Relaxed structures: MgCd2Zn3O6

One point defect at a time was put into MgCd2Zn3O6: Zn vacancy (site 2 of 2); Mg-on-Zn antisite (site 2 of 2); Cd-on-Zn antisite (site 2 of 2). The perfect cell has 24 atoms. Its lattice was held, and the atoms relaxed.

A neutral Zn vacancy (site 2 of 2) in MgCd2Zn3O6 (C222), 24-atom cell, spin-polarized, relaxed in PBE (Quantum ESPRESSO):
23
Lattice="4.7919 0 4.7898 -4.7919 0 4.7898 2.396 -7.1584 0" pbc="T T T"
O 1.102 -3.513 1.391
Zn 2.285 -4.779 2.389
Zn -0.093 -2.31 2.409
Zn -2.396 0 2.405
O 3.594 -3.579 3.346
O -1.198 -3.579 3.422
O 1.24 -6.031 3.552
O 0.862 -1.241 3.696
Cd 4.811 -4.796 4.724
Cd 2.376 -2.362 4.724
Mg 2.401 -7.044 4.792
Mg 4.787 -0.115 4.792
Cd -0.032 -4.793 4.868
Cd -2.364 -2.365 4.868
O -1.593 -5.87 5.867
O -0.803 -1.289 5.867
O 3.568 -6.054 6.032
O 3.619 -1.104 6.032
O 1.294 -3.645 6.181
Zn 2.488 -4.849 7.199
Zn 0.111 -2.379 7.179
O 1.156 -1.127 8.341
O 1.534 -5.917 8.486

A neutral Mg-on-Zn antisite (site 2 of 2) in MgCd2Zn3O6 (C222), 24-atom cell, relaxed in PBE (Quantum ESPRESSO):
24
Lattice="4.7919 0 4.7898 -4.7919 0 4.7898 2.396 -7.1584 0" pbc="T T T"
O 1.201 -3.577 1.402
Zn 2.402 -4.856 2.387
Zn 0.006 -2.302 2.403
Zn -2.396 0 2.394
Mg 2.396 0 2.396
O -1.198 -3.579 3.386
O 3.594 -3.579 3.39
O 1.287 -6.083 3.534
O 1.13 -1.073 3.533
Mg -2.397 -7.142 4.79
Cd 0 -4.795 4.783
Cd 4.792 -4.79 4.796
Cd -2.396 -2.364 4.783
Cd 2.396 -2.369 4.796
Mg 0.001 -0.017 4.79
O -1.266 -6.087 6.048
O 3.506 -6.082 6.045
O -1.13 -1.072 6.048
O 3.682 -1.076 6.045
O 1.195 -3.581 6.192
Zn 2.39 -4.857 7.193
Zn -0.006 -2.303 7.177
O 1.266 -6.085 8.322
O 1.109 -1.075 8.324

A neutral Cd-on-Zn antisite (site 2 of 2) in MgCd2Zn3O6 (C222), 24-atom cell, relaxed in PBE (Quantum ESPRESSO):
24
Lattice="4.7919 0 4.7898 -4.7919 0 4.7898 2.396 -7.1584 0" pbc="T T T"
O 1.181 -3.533 1.41
Zn 2.357 -4.802 2.405
Zn -0.039 -2.298 2.386
Zn -2.396 0 2.402
O -1.198 -3.579 3.354
O 3.594 -3.579 3.407
O 1.281 -6.077 3.54
O 1.025 -1.183 3.62
Mg -2.393 -7.152 4.79
Cd 0.002 -4.753 4.758
Cd 4.79 -4.77 4.824
Cd -2.398 -2.405 4.758
Cd 2.398 -2.388 4.824
Mg -0.003 -0.006 4.79
O 3.519 -6.098 6.036
O -1.386 -5.95 5.965
O -1.01 -1.209 5.965
O 3.669 -1.06 6.036
O 1.215 -3.626 6.199
Zn 2.435 -4.86 7.176
Zn 0.039 -2.357 7.195
Cd -2.396 0 7.17
O 1.115 -1.081 8.33
O 1.371 -5.975 8.409
